Relaxed structures: VMo6

Films of VMo6 with (0001) faces were cut to different thicknesses. Each has the bulk's composition, and bare surfaces. Indices refer to the conventional cell of the ordered crystal (R-3m). On the cubic axes of the simpler crystal in which V and Mo aren't told apart, (0001) is of the type {111}. The in-plane lattice was held at the bulk's, and all atoms relaxed.

VMo6 (R-3m), relaxed in r2SCAN+SOC:
{"group": "R-3m", "cell": {"a": 4.421, "c": 18.955}, "sites": [["Mo", "6c", 0, 0, 0.1424], ["Mo", "6c", 0, 0, 0.2863], ["Mo", "6c", 0, 0, 0.4273], ["V", "3a", 0, 0, 0]]}

The (0001) surface of VMo6 (R-3m), 6.3 Å film, relaxed in r2SCAN:
7
Lattice="4.4209 0 0 -2.2105 3.8286 0 0 0 18.3623" pbc="T T F"
Mo 0 2.552 6.721
Mo 2.21 1.276 7.499
Mo 0 0 8.23
V 0 2.552 9.181
Mo 2.21 1.276 10.132
Mo 0 0 10.863
Mo 0 2.552 11.641

The (0001) surface of VMo6 (R-3m), 6.3 Å film, relaxed in PBEsol:
7
Lattice="4.3908 0 0 -2.1954 3.8025 0 0 0 18.3623" pbc="T T F"
Mo 0 2.535 6.736
Mo 2.195 1.268 7.509
Mo 0 0 8.221
V 0 2.535 9.181
Mo 2.195 1.268 10.142
Mo 0 0 10.853
Mo 0 2.535 11.626

The (0001) surface of VMo6 (R-3m), 6.3 Å film, relaxed in r2SCAN+SOC:
7
Lattice="4.4219 0 0 -2.2109 3.8294 0 0 0 18.3623" pbc="T T F"
Mo 0 2.553 6.721
Mo 2.211 1.276 7.499
Mo 0 0 8.23
V 0 2.553 9.181
Mo 2.211 1.276 10.132
Mo 0 0 10.863
Mo 0 2.553 11.641

The (0001) surface of VMo6 (R-3m), 12.6 Å film, relaxed in r2SCAN:
14
Lattice="4.4209 0 0 -2.2105 3.8286 0 0 0 24.6398" pbc="T T F"
Mo 0 2.552 6.738
Mo 2.21 1.276 7.463
Mo 0 0 8.191
V 0 2.552 9.124
Mo 2.21 1.276 10.029
Mo 0 0 10.929
Mo 0 2.552 11.848
Mo 2.21 1.276 12.792
Mo 0 0 13.711
Mo 0 2.552 14.611
V 2.21 1.276 15.516
Mo 0 0 16.449
Mo 0 2.552 17.176
Mo 2.21 1.276 17.902

The (0001) surface of VMo6 (R-3m), 12.6 Å film, relaxed in PBEsol:
14
Lattice="4.3908 0 0 -2.1954 3.8025 0 0 0 24.6398" pbc="T T F"
Mo 0 2.535 6.776
Mo 2.195 1.268 7.488
Mo 0 0 8.212
V 0 2.535 9.154
Mo 2.195 1.268 10.046
Mo 0 0 10.939
Mo 0 2.535 11.847
Mo 2.195 1.268 12.793
Mo 0 0 13.701
Mo 0 2.535 14.593
V 2.195 1.268 15.486
Mo 0 0 16.428
Mo 0 2.535 17.152
Mo 2.195 1.268 17.864

The (0001) surface of VMo6 (R-3m), 12.6 Å film, relaxed in r2SCAN+SOC:
14
Lattice="4.4219 0 0 -2.2109 3.8294 0 0 0 24.6398" pbc="T T F"
Mo 0 2.553 6.738
Mo 2.211 1.276 7.464
Mo 0 0 8.193
V 0 2.553 9.125
Mo 2.211 1.276 10.03
Mo 0 0 10.929
Mo 0 2.553 11.848
Mo 2.211 1.276 12.792
Mo 0 0 13.711
Mo 0 2.553 14.61
V 2.211 1.276 15.515
Mo 0 0 16.447
Mo 0 2.553 17.175
Mo 2.211 1.276 17.902

The (0001) surface of VMo6 (R-3m), 18.8 Å film, relaxed in r2SCAN:
21
Lattice="4.4209 0 0 -2.2105 3.8286 0 0 0 30.9174" pbc="T T F"
Mo 0 2.552 6.718
Mo 2.21 1.276 7.452
Mo 0 0 8.177
V 0 2.552 9.102
Mo 2.21 1.276 10.024
Mo 0 0 10.913
Mo 0 2.552 11.841
Mo 2.21 1.276 12.766
Mo 0 0 13.682
Mo 0 2.552 14.575
V 2.21 1.276 15.459
Mo 0 0 16.342
Mo 0 2.552 17.235
Mo 2.21 1.276 18.151
Mo 0 0 19.076
Mo 0 2.552 20.004
Mo 2.21 1.276 20.894
V 0 0 21.816
Mo 0 2.552 22.74
Mo 2.21 1.276 23.466
Mo 0 0 24.199

The (0001) surface of VMo6 (R-3m), 18.8 Å film, relaxed in PBEsol:
21
Lattice="4.3908 0 0 -2.1954 3.8025 0 0 0 30.9174" pbc="T T F"
Mo 0 2.535 6.778
Mo 2.195 1.268 7.499
Mo 0 0 8.22
V 0 2.535 9.151
Mo 2.195 1.268 10.061
Mo 0 0 10.944
Mo 0 2.535 11.864
Mo 2.195 1.268 12.785
Mo 0 0 13.691
Mo 0 2.535 14.579
V 2.195 1.268 15.459
Mo 0 0 16.339
Mo 0 2.535 17.226
Mo 2.195 1.268 18.132
Mo 0 0 19.053
Mo 0 2.535 19.973
Mo 2.195 1.268 20.857
V 0 0 21.766
Mo 0 2.535 22.697
Mo 2.195 1.268 23.418
Mo 0 0 24.139

The (0001) surface of VMo6 (R-3m), 18.8 Å film, relaxed in r2SCAN+SOC:
21
Lattice="4.4219 0 0 -2.2109 3.8294 0 0 0 30.9174" pbc="T T F"
Mo 0 2.553 6.718
Mo 2.211 1.276 7.453
Mo 0 0 8.178
V 0 2.553 9.102
Mo 2.211 1.276 10.024
Mo 0 0 10.914
Mo 0 2.553 11.841
Mo 2.211 1.276 12.766
Mo 0 0 13.682
Mo 0 2.553 14.575
V 2.211 1.276 15.459
Mo 0 0 16.343
Mo 0 2.553 17.235
Mo 2.211 1.276 18.151
Mo 0 0 19.076
Mo 0 2.553 20.004
Mo 2.211 1.276 20.893
V 0 0 21.815
Mo 0 2.553 22.739
Mo 2.211 1.276 23.464
Mo 0 0 24.199
